Relaxed structures: CaLaNi

In CaLaNi, every Ni atom was replaced by Cu, Pd or Pt. Each began in the structure of CaLaNi, and the atoms and the lattice relaxed within its symmetry.

CaLaNi (Cmcm), relaxed in PBEsol (our DFT code):
{"group": "Cmcm", "cell": {"a": 3.844, "b": 21.25, "c": 4.108}, "sites": [["Ca", "4c", 0, 0.1885, 0.75], ["La", "4c", 0, 0.4316, 0.75], ["Ni", "4c", 0, 0.0391, 0.75]]}

CaLaNi (Cmcm), relaxed in BEEF-vdW (VASP):
{"group": "Cmcm", "cell": {"a": 3.971, "b": 21.716, "c": 4.173}, "sites": [["Ca", "4c", 0, 0.1898, 0.75], ["La", "4c", 0, 0.4301, 0.75], ["Ni", "4c", 0, 0.0399, 0.75]]}

CaLaNi (Cmcm), relaxed in r2SCAN+rVV10 (our DFT code):
{"group": "Cmcm", "cell": {"a": 3.882, "b": 21.914, "c": 4.088}, "sites": [["Ca", "4c", 0, 0.1891, 0.75], ["La", "4c", 0, 0.4317, 0.75], ["Ni", "4c", 0, 0.0382, 0.75]]}

CaLaNi (Cmcm), relaxed in HSE06 (our DFT code):
{"group": "Cmcm", "cell": {"a": 3.871, "b": 22.289, "c": 4.148}, "sites": [["Ca", "4c", 0, 0.1887, 0.75], ["La", "4c", 0, 0.4321, 0.75], ["Ni", "4c", 0, 0.0381, 0.75]]}

CaLaNi (Cmcm), relaxed in vdW-DF-cx (SIESTA):
{"group": "Cmcm", "cell": {"a": 3.872, "b": 21.131, "c": 4.046}, "sites": [["Ca", "4c", 0, 0.1895, 0.75], ["La", "4c", 0, 0.4289, 0.75], ["Ni", "4c", 0, 0.0388, 0.75]]}

CaLaCu (Cmcm), relaxed in PBEsol (our DFT code):
{"group": "Cmcm", "cell": {"a": 3.846, "b": 20.478, "c": 4.449}, "sites": [["Ca", "4c", 0, 0.1926, 0.75], ["Cu", "4c", 0, 0.0349, 0.75], ["La", "4c", 0, 0.4249, 0.75]]}

CaLaCu (Cmcm), relaxed in BEEF-vdW (VASP):
{"group": "Cmcm", "cell": {"a": 3.957, "b": 20.602, "c": 4.61}, "sites": [["Ca", "4c", 0, 0.1944, 0.75], ["Cu", "4c", 0, 0.0369, 0.75], ["La", "4c", 0, 0.4238, 0.75]]}

CaLaCu (Cmcm), relaxed in r2SCAN+rVV10 (our DFT code):
{"group": "Cmcm", "cell": {"a": 3.871, "b": 21.241, "c": 4.44}, "sites": [["Ca", "4c", 0, 0.1924, 0.75], ["Cu", "4c", 0, 0.035, 0.75], ["La", "4c", 0, 0.4263, 0.75]]}

CaLaCu (Cmcm), relaxed in HSE06 (our DFT code):
{"group": "Cmcm", "cell": {"a": 3.9, "b": 21.045, "c": 4.621}, "sites": [["Ca", "4c", 0, 0.1926, 0.75], ["Cu", "4c", 0, 0.0351, 0.75], ["La", "4c", 0, 0.4264, 0.75]]}

CaLaCu (Cmcm), relaxed in vdW-DF-cx (SIESTA):
{"group": "Cmcm", "cell": {"a": 3.861, "b": 20.146, "c": 4.413}, "sites": [["Ca", "4c", 0, 0.1936, 0.75], ["Cu", "4c", 0, 0.0359, 0.75], ["La", "4c", 0, 0.4223, 0.75]]}

CaLaPd (Cmcm), relaxed in PBEsol (our DFT code) (doubtful: two programs disagree under PBEsol):
{"group": "Cmcm", "cell": {"a": 3.971, "b": 20.921, "c": 4.366}, "sites": [["Ca", "4c", 0, 0.192, 0.75], ["La", "4c", 0, 0.4281, 0.75], ["Pd", "4c", 0, 0.0468, 0.75]]}

CaLaPd (Cmcm), relaxed in BEEF-vdW (VASP):
{"group": "Cmcm", "cell": {"a": 4.083, "b": 21.361, "c": 4.444}, "sites": [["Ca", "4c", 0, 0.1935, 0.75], ["La", "4c", 0, 0.4265, 0.75], ["Pd", "4c", 0, 0.048, 0.75]]}

CaLaPd (Cmcm), relaxed in r2SCAN+rVV10 (our DFT code):
{"group": "Cmcm", "cell": {"a": 4.025, "b": 21.581, "c": 4.314}, "sites": [["Ca", "4c", 0, 0.192, 0.75], ["La", "4c", 0, 0.4281, 0.75], ["Pd", "4c", 0, 0.0472, 0.75]]}

CaLaPd (Cmcm), relaxed in HSE06 (our DFT code):
{"group": "Cmcm", "cell": {"a": 3.992, "b": 21.982, "c": 4.4}, "sites": [["Ca", "4c", 0, 0.191, 0.75], ["La", "4c", 0, 0.429, 0.75], ["Pd", "4c", 0, 0.0463, 0.75]]}

CaLaPd (Cmcm), relaxed in vdW-DF-cx (SIESTA):
{"group": "Cmcm", "cell": {"a": 3.988, "b": 20.669, "c": 4.375}, "sites": [["Ca", "4c", 0, 0.193, 0.75], ["La", "4c", 0, 0.4261, 0.75], ["Pd", "4c", 0, 0.0466, 0.75]]}

CaLaPt (Cmcm), relaxed in PBEsol (our DFT code):
{"group": "Cmcm", "cell": {"a": 3.959, "b": 20.962, "c": 4.355}, "sites": [["Ca", "4c", 0, 0.1907, 0.75], ["La", "4c", 0, 0.4291, 0.75], ["Pt", "4c", 0, 0.0496, 0.75]]}

CaLaPt (Cmcm), relaxed in BEEF-vdW (VASP):
{"group": "Cmcm", "cell": {"a": 4.032, "b": 21.394, "c": 4.462}, "sites": [["Ca", "4c", 0, 0.1918, 0.75], ["La", "4c", 0, 0.4287, 0.75], ["Pt", "4c", 0, 0.051, 0.75]]}

CaLaPt (Cmcm), relaxed in r2SCAN+rVV10 (our DFT code):
{"group": "Cmcm", "cell": {"a": 3.982, "b": 21.348, "c": 4.367}, "sites": [["Ca", "4c", 0, 0.1908, 0.75], ["La", "4c", 0, 0.4292, 0.75], ["Pt", "4c", 0, 0.0501, 0.75]]}

CaLaPt (Cmcm), relaxed in HSE06 (our DFT code):
{"group": "Cmcm", "cell": {"a": 3.951, "b": 21.607, "c": 4.457}, "sites": [["Ca", "4c", 0, 0.1895, 0.75], ["La", "4c", 0, 0.4305, 0.75], ["Pt", "4c", 0, 0.0488, 0.75]]}

CaLaPt (Cmcm), relaxed in vdW-DF-cx (SIESTA):
{"group": "Cmcm", "cell": {"a": 3.961, "b": 20.856, "c": 4.36}, "sites": [["Ca", "4c", 0, 0.1917, 0.75], ["La", "4c", 0, 0.4273, 0.75], ["Pt", "4c", 0, 0.0497, 0.75]]}

CaLaCu (Cmcm), held on the lattice of CaLaNi, relaxed in r2SCAN (our DFT code):
{"group": "Cmcm", "cell": {"a": 3.899, "b": 22.054, "c": 4.112}, "sites": [["Ca", "4c", 0, 0.1929, 0.75], ["Cu", "4c", 0, 0.0359, 0.75], ["La", "4c", 0, 0.4248, 0.75]]}

CaLaCu (Cmcm), held on the lattice of CaLaNi, relaxed in PBEsol (our DFT code):
{"group": "Cmcm", "cell": {"a": 3.844, "b": 21.248, "c": 4.108}, "sites": [["Ca", "4c", 0, 0.1929, 0.75], ["Cu", "4c", 0, 0.0362, 0.75], ["La", "4c", 0, 0.4233, 0.75]]}

CaLaCu (Cmcm), held on the lattice of CaLaNi, relaxed in BEEF-vdW (VASP):
{"group": "Cmcm", "cell": {"a": 3.972, "b": 21.713, "c": 4.174}, "sites": [["Ca", "4c", 0, 0.1942, 0.75], ["Cu", "4c", 0, 0.0373, 0.75], ["La", "4c", 0, 0.4216, 0.75]]}

CaLaCu (Cmcm), held on the lattice of CaLaNi, relaxed in r2SCAN+rVV10 (our DFT code):
{"group": "Cmcm", "cell": {"a": 3.883, "b": 21.92, "c": 4.086}, "sites": [["Ca", "4c", 0, 0.193, 0.75], ["Cu", "4c", 0, 0.036, 0.75], ["La", "4c", 0, 0.4245, 0.75]]}

CaLaCu (Cmcm), held on the lattice of CaLaNi, relaxed in HSE06 (our DFT code):
{"group": "Cmcm", "cell": {"a": 3.873, "b": 22.291, "c": 4.146}, "sites": [["Ca", "4c", 0, 0.1935, 0.75], ["Cu", "4c", 0, 0.0351, 0.75], ["La", "4c", 0, 0.4228, 0.75]]}

CaLaCu (Cmcm), held on the lattice of CaLaNi, relaxed in vdW-DF-cx (SIESTA):
{"group": "Cmcm", "cell": {"a": 3.872, "b": 21.127, "c": 4.047}, "sites": [["Ca", "4c", 0, 0.1932, 0.75], ["Cu", "4c", 0, 0.0365, 0.75], ["La", "4c", 0, 0.4213, 0.75]]}
